Relaxed structures: HfAl3

Biaxial strain was applied to HfAl3 in the (110) plane. Positive strain is tensile. The atoms and the rest of the lattice relaxed, so that the only stress is the imposed one.

HfAl3 (I4/mmm), +1% biaxial strain in the (110) plane, relaxed in r2SCAN (VASP):
{"group": "Fmmm", "cell": {"a": 5.6, "b": 5.674, "c": 17.232}, "sites": [["Al", "8e", 0.25, 0.25, 0], ["Al", "8f", 0.25, 0.25, 0.25], ["Al", "8i", 0, 0, 0.3753], ["Hf", "8i", 0, 0, 0.1195]]}

HfAl3 (I4/mmm), +1% biaxial strain in the (110) plane, relaxed in PBEsol (Quantum ESPRESSO):
{"group": "Fmmm", "cell": {"a": 5.592, "b": 5.666, "c": 17.222}, "sites": [["Al", "8e", 0.25, 0.25, 0], ["Al", "8f", 0.25, 0.25, 0.25], ["Al", "8i", 0, 0, 0.3755], ["Hf", "8i", 0, 0, 0.1195]]}

HfAl3 (I4/mmm), +1% biaxial strain in the (110) plane, relaxed in PBE (SIESTA):
{"group": "Fmmm", "cell": {"a": 5.638, "b": 5.714, "c": 17.349}, "sites": [["Al", "8e", 0.25, 0.25, 0], ["Al", "8f", 0.25, 0.25, 0.25], ["Al", "8i", 0, 0, 0.3753], ["Hf", "8i", 0, 0, 0.1196]]}

HfAl3 (I4/mmm), +2% biaxial strain in the (110) plane, relaxed in r2SCAN (VASP):
{"group": "Fmmm", "cell": {"a": 5.583, "b": 5.73, "c": 17.402}, "sites": [["Al", "8e", 0.25, 0.25, 0], ["Al", "8f", 0.25, 0.25, 0.25], ["Al", "8i", 0, 0, 0.3756], ["Hf", "8i", 0, 0, 0.1196]]}

HfAl3 (I4/mmm), +2% biaxial strain in the (110) plane, relaxed in PBEsol (Quantum ESPRESSO):
{"group": "Fmmm", "cell": {"a": 5.576, "b": 5.722, "c": 17.392}, "sites": [["Al", "8e", 0.25, 0.25, 0], ["Al", "8f", 0.25, 0.25, 0.25], ["Al", "8i", 0, 0, 0.3757], ["Hf", "8i", 0, 0, 0.1196]]}

HfAl3 (I4/mmm), +2% biaxial strain in the (110) plane, relaxed in PBE (SIESTA):
{"group": "Fmmm", "cell": {"a": 5.621, "b": 5.77, "c": 17.52}, "sites": [["Al", "8e", 0.25, 0.25, 0], ["Al", "8f", 0.25, 0.25, 0.25], ["Al", "8i", 0, 0, 0.1244], ["Hf", "8i", 0, 0, 0.3804]]}

HfAl3 (I4/mmm), +3% biaxial strain in the (110) plane, relaxed in r2SCAN (VASP):
{"group": "Fmmm", "cell": {"a": 5.567, "b": 5.786, "c": 17.573}, "sites": [["Al", "8e", 0.25, 0.25, 0], ["Al", "8f", 0.25, 0.25, 0.25], ["Al", "8i", 0, 0, 0.1241], ["Hf", "8i", 0, 0, 0.3804]]}

HfAl3 (I4/mmm), +3% biaxial strain in the (110) plane, relaxed in PBEsol (Quantum ESPRESSO):
{"group": "Fmmm", "cell": {"a": 5.56, "b": 5.778, "c": 17.563}, "sites": [["Al", "8e", 0.25, 0.25, 0], ["Al", "8f", 0.25, 0.25, 0.25], ["Al", "8i", 0, 0, 0.3759], ["Hf", "8i", 0, 0, 0.1197]]}

HfAl3 (I4/mmm), +3% biaxial strain in the (110) plane, relaxed in PBE (SIESTA):
{"group": "Fmmm", "cell": {"a": 5.606, "b": 5.827, "c": 17.692}, "sites": [["Al", "8e", 0.25, 0.25, 0], ["Al", "8f", 0.25, 0.25, 0.25], ["Al", "8i", 0, 0, 0.3759], ["Hf", "8i", 0, 0, 0.1197]]}

HfAl3 (I4/mmm), +3% biaxial strain in the (110) plane, other dimensions held, relaxed in r2SCAN (VASP):
{"group": "Fmmm", "cell": {"a": 5.618, "b": 5.786, "c": 17.573}, "sites": [["Al", "8e", 0.25, 0.25, 0], ["Al", "8f", 0.25, 0.25, 0.25], ["Al", "8i", 0, 0, 0.3759], ["Hf", "8i", 0, 0, 0.1195]]}

HfAl3 (I4/mmm), +3% biaxial strain in the (110) plane, other dimensions held, relaxed in PBEsol (Quantum ESPRESSO):
{"group": "Fmmm", "cell": {"a": 5.61, "b": 5.778, "c": 17.563}, "sites": [["Al", "8e", 0.25, 0.25, 0], ["Al", "8f", 0.25, 0.25, 0.25], ["Al", "8i", 0, 0, 0.376], ["Hf", "8i", 0, 0, 0.1196]]}

HfAl3 (I4/mmm), +3% biaxial strain in the (110) plane, other dimensions held, relaxed in PBE (SIESTA):
{"group": "Fmmm", "cell": {"a": 5.657, "b": 5.827, "c": 17.692}, "sites": [["Al", "8e", 0.25, 0.25, 0], ["Al", "8f", 0.25, 0.25, 0.25], ["Al", "8i", 0, 0, 0.1241], ["Hf", "8i", 0, 0, 0.3804]]}
